Relaxed structures: Nb3In

Superlattices of Nb3In and Nb3Tl were built with (001) interfaces. Each has n planes of In and then n of Tl, and n was varied. Each stands free: its atoms and lattice relaxed, so the two kinds of layer share one in-plane lattice. The two pure crystals are given unstrained, in the same structure.

Nb3In (Pm-3n), relaxed in SG4 (VASP):
{"group": "Pm-3n", "cell": {"a": 5.263}, "sites": [["In", "2a", 0, 0, 0], ["Nb", "6c", 0, 0.5, 0.25]]}

Nb3In (Pm-3n), relaxed in LAK (VASP):
{"group": "Pm-3n", "cell": {"a": 5.422}, "sites": [["In", "2a", 0, 0, 0], ["Nb", "6c", 0, 0.5, 0.25]]}

Nb6TlIn (Pm-3), 1 + 1 superlattice, relaxed in r2SCAN (VASP):
{"group": "Pm-3", "cell": {"a": 5.315}, "sites": [["In", "1b", 0.5, 0.5, 0.5], ["Nb", "6f", 0, 0.5, 0.2507], ["Tl", "1a", 0, 0, 0]]}

Nb6TlIn (Pm-3), 1 + 1 superlattice, relaxed in PBEsol (VASP):
{"group": "Pm-3", "cell": {"a": 5.268}, "sites": [["In", "1b", 0.5, 0.5, 0.5], ["Nb", "6f", 0, 0.5, 0.2509], ["Tl", "1a", 0, 0, 0]]}

Nb6TlIn (Pm-3), 1 + 1 superlattice, relaxed in SG4 (VASP):
{"group": "Pm-3", "cell": {"a": 5.27}, "sites": [["In", "1b", 0.5, 0.5, 0.5], ["Nb", "6f", 0, 0.5, 0.2507], ["Tl", "1a", 0, 0, 0]]}

Nb6TlIn (Pm-3), 1 + 1 superlattice, relaxed in LAK (VASP):
{"group": "Pm-3", "cell": {"a": 5.428}, "sites": [["In", "1b", 0.5, 0.5, 0.5], ["Nb", "6f", 0, 0.5, 0.2506], ["Tl", "1a", 0, 0, 0]]}

Nb6TlIn (P-4m2), 2 + 2 superlattice, relaxed in PBEsol (VASP):
{"group": "P-4m2", "cell": {"a": 5.268, "c": 10.526}, "sites": [["In", "2g", 0, 0.5, 0.6248], ["Nb", "1b", 0.5, 0.5, 0], ["Nb", "1c", 0.5, 0.5, 0.5], ["Nb", "2f", 0.5, 0.5, 0.2504], ["Nb", "4j", 0, 0.2484, 0.3761], ["Nb", "4j", 0, 0.2508, 0.8739], ["Tl", "2g", 0, 0.5, 0.1253]]}

Nb6TlIn (P-4m2), 2 + 2 superlattice, relaxed in SG4 (VASP):
{"group": "P-4m2", "cell": {"a": 5.271, "c": 10.532}, "sites": [["In", "2g", 0, 0.5, 0.6249], ["Nb", "1b", 0.5, 0.5, 0], ["Nb", "1c", 0.5, 0.5, 0.5], ["Nb", "2f", 0.5, 0.5, 0.2502], ["Nb", "4j", 0, 0.2486, 0.3761], ["Nb", "4j", 0, 0.2508, 0.874], ["Tl", "2g", 0, 0.5, 0.1253]]}

Nb3Tl (Pm-3n), unstable to distortion according to a learned potential, relaxed in r2SCAN (VASP):
{"group": "Pm-3n", "cell": {"a": 5.324}, "sites": [["Nb", "6c", 0, 0.5, 0.25], ["Tl", "2a", 0, 0, 0]]}

Nb3Tl (Pm-3n), unstable to distortion according to a learned potential, relaxed in SG4 (VASP):
{"group": "Pm-3n", "cell": {"a": 5.278}, "sites": [["Nb", "6c", 0, 0.5, 0.25], ["Tl", "2a", 0, 0, 0]]}
